Relaxed structures: WSi2

In WSi2, one W atom in 9 was replaced by Zr or Mo. All runs used one cell of 27 atoms, in which the atoms and the lattice relaxed.

Zr substituting for W in WSi2 (I4/mmm), 1 in 9, relaxed in PBE (VASP):
{"group": "I4/mmm", "cell": {"a": 9.74, "c": 7.95}, "sites": [["Si", "4e", 0, 0, 0.3373], ["Si", "16m", 0.1698, 0.1698, 0.1674], ["Si", "16n", 0, 0.3328, 0.3345], ["W", "8h", 0.1672, 0.1672, 0.5], ["W", "8i", 0, 0.3347, 0], ["Zr", "2a", 0, 0, 0]]}
